Relaxed structures: Bi2Se2Te

The amount of Cl in Bi2Se2Te was varied, by putting it in place of one Te atom in cells of 35 and 20 atoms. In each cell the atoms and the lattice relaxed.

Cl substituting for Te in Bi2Se2Te (R-3m), 14.3% Cl, relaxed in r2SCAN+D3(BJ) (our DFT code):
{"group": "R-3", "cell": {"a": 11.226, "c": 29.781}, "sites": [["Bi", "6c", 0, 0, 0.4023], ["Bi", "18f", 0.0471, 0.2369, 0.2625], ["Bi", "18f", 0.0483, 0.2376, 0.0718], ["Cl", "3a", 0, 0, 0], ["Se", "6c", 0, 0, 0.2126], ["Se", "18f", 0.0398, 0.2377, 0.4531], ["Se", "18f", 0.0477, 0.2383, 0.8789], ["Te", "18f", 0.0485, 0.2384, 0.6669]]}

Cl substituting for Te in Bi2Se2Te (R-3m), 14.3% Cl, relaxed in rVV10 (our DFT code):
{"group": "R-3", "cell": {"a": 11.463, "c": 29.54}, "sites": [["Bi", "6c", 0, 0, 0.4045], ["Bi", "18f", 0.0473, 0.8102, 0.2608], ["Bi", "18f", 0.0484, 0.8109, 0.073], ["Cl", "3a", 0, 0, 0], ["Se", "6c", 0, 0, 0.2095], ["Se", "18f", 0.0398, 0.8022, 0.4564], ["Se", "18f", 0.0477, 0.8096, 0.8761], ["Te", "18f", 0.0486, 0.8102, 0.6669]]}

Cl substituting for Te in Bi2Se2Te (R-3m), 14.3% Cl, relaxed in r2SCAN+D4 (our DFT code):
{"group": "R-3", "cell": {"a": 11.244, "c": 29.974}, "sites": [["Bi", "6c", 0, 0, 0.4018], ["Bi", "18f", 0.0473, 0.2369, 0.2629], ["Bi", "18f", 0.0483, 0.2376, 0.0715], ["Cl", "3a", 0, 0, 0], ["Se", "6c", 0, 0, 0.2134], ["Se", "18f", 0.0399, 0.2376, 0.4524], ["Se", "18f", 0.0476, 0.2384, 0.8795], ["Te", "18f", 0.0486, 0.2385, 0.6669]]}

Cl substituting for Te in Bi2Se2Te (R-3m), 14.3% Cl, relaxed in HSE06+D3(BJ) (our DFT code):
{"group": "R-3", "cell": {"a": 11.065, "c": 28.723}, "sites": [["Bi", "6c", 0, 0, 0.404], ["Bi", "18f", 0.0473, 0.2371, 0.2611], ["Bi", "18f", 0.0482, 0.2367, 0.0729], ["Cl", "3a", 0, 0, 0], ["Se", "6c", 0, 0, 0.2094], ["Se", "18f", 0.0398, 0.2377, 0.4563], ["Se", "18f", 0.048, 0.2385, 0.8756], ["Te", "18f", 0.0482, 0.2383, 0.6669]]}

Cl substituting for Te in Bi2Se2Te (R-3m), 25% Cl, relaxed in r2SCAN+D3(BJ) (our DFT code):
{"group": "R-3m", "cell": {"a": 8.493, "c": 29.547}, "sites": [["Bi", "6c", 0, 0, 0.4043], ["Bi", "18h", 0.0018, 0.5009, 0.5956], ["Cl", "3a", 0, 0, 0], ["Se", "6c", 0, 0, 0.2151], ["Se", "18h", 0.0015, 0.5007, 0.7881], ["Te", "9e", 0, 0.5, 0]]}

Cl substituting for Te in Bi2Se2Te (R-3m), 25% Cl, relaxed in rVV10 (our DFT code):
{"group": "R-3m", "cell": {"a": 8.674, "c": 29.241}, "sites": [["Bi", "6c", 0, 0, 0.4062], ["Bi", "18h", 0.0017, 0.5009, 0.5941], ["Cl", "3a", 0, 0, 0], ["Se", "6c", 0, 0, 0.2117], ["Se", "18h", 0.002, 0.501, 0.7912], ["Te", "9e", 0, 0.5, 0]]}

Cl substituting for Te in Bi2Se2Te (R-3m), 25% Cl, relaxed in r2SCAN+D4 (our DFT code):
{"group": "R-3m", "cell": {"a": 8.506, "c": 29.741}, "sites": [["Bi", "6c", 0, 0, 0.404], ["Bi", "18h", 0.0016, 0.5008, 0.5959], ["Cl", "3a", 0, 0, 0], ["Se", "6c", 0, 0, 0.2157], ["Se", "18h", 0.0015, 0.5007, 0.7874], ["Te", "9e", 0, 0.5, 0]]}

Cl substituting for Te in Bi2Se2Te (R-3m), 25% Cl, relaxed in HSE06+D3(BJ) (VASP):
{"group": "R-3m", "cell": {"a": 8.366, "c": 28.506}, "sites": [["Bi", "6c", 0, 0, 0.4057], ["Bi", "18h", 0.0038, 0.5019, 0.5943], ["Cl", "3a", 0, 0, 0], ["Se", "6c", 0, 0, 0.2124], ["Se", "18h", 0.0014, 0.5007, 0.7916], ["Te", "9e", 0, 0.5, 0]]}
